Relaxed structures: Pb2HfTiO6

The amount of Ag in Pb2HfTiO6 was varied, by putting it in place of one Pb atom (site 2 of 2) in cells of 40 and 20 atoms. In each cell the atoms and the lattice relaxed.

Ag substituting for Pb (site 2 of 2) in Pb2HfTiO6 (R3m), 12.5% Ag, relaxed in PBEsol (VASP):
40
Lattice="-0.0003 -6.5198 -4.6257 -5.6451 3.2592 -4.6251 5.6449 3.2594 -4.6247" pbc="T T T"
Hf 0.002 -0.003 -13.769
Ti -2.8 -1.629 -11.425
Ti 2.811 -1.616 -11.424
Ti -0.005 3.236 -11.424
O -1.249 -2.158 -10.443
O 2.498 -0.011 -10.44
O -1.232 2.153 -10.439
Ag 0.002 -0.004 -10.202
Hf 0.001 -3.203 -9.117
Hf -2.768 1.598 -9.117
Hf 2.774 1.596 -9.117
O -1.617 -3.86 -8.062
O 4.024 -3.875 -8.099
O -5.362 -1.548 -8.103
O 4.146 0.522 -8.055
O -2.526 3.328 -8.062
O 1.345 5.419 -8.096
O 1.226 1.042 -7.953
O 0.29 -1.588 -7.948
O -1.522 0.539 -7.941
Pb 2.834 -1.654 -7.809
Pb -2.847 -1.632 -7.812
Pb 0.016 3.28 -7.81
Ti 0.002 -0.002 -6.826
O -1.305 -5.468 -5.816
O 2.534 -3.269 -5.812
O -4.086 -0.564 -5.819
O 5.389 1.592 -5.809
O 1.564 3.824 -5.812
O -4.071 3.861 -5.813
O -1.255 -1.051 -5.735
O 1.547 -0.572 -5.746
O -0.271 1.615 -5.74
Pb 0.018 -3.221 -5.49
Pb -2.791 1.593 -5.491
Pb 2.782 1.622 -5.49
O 1.21 -2.27 -3.47
O -2.571 0.084 -3.467
O 1.363 2.183 -3.465
Pb 0 -0.001 -3.292

Ag substituting for Pb (site 2 of 2) in Pb2HfTiO6 (R3m), 25% Ag, spin-polarized, relaxed in PBEsol (VASP):
20
Lattice="-5.6111 -0.0031 -0.0317 2.8028 -4.8748 -0.0148 0.0548 3.31 9.3165" pbc="T T T"
Hf -0.014 0.031 0.191
O -3.983 -0.627 1.09
O -3.086 -3.154 1.183
O -1.352 -1.087 1.223
Pb 0.002 -3.234 1.408
Ti -2.794 -1.61 2.472
O 1.102 -1.967 3.395
O -2.502 0.003 3.444
O -1.703 -2.774 3.525
Ag 0.05 -0.111 4.107
Hf -2.797 1.626 4.698
O -1.073 0.993 5.659
O -0.129 -1.539 5.855
O -3.973 0.664 6.03
Pb -2.728 -1.563 6.056
Ti 0.072 0.089 7.146
O -1.532 -0.566 8.026
O 0.117 1.701 8.122
O 1.236 -0.904 8.233
Pb -2.76 1.719 8.449
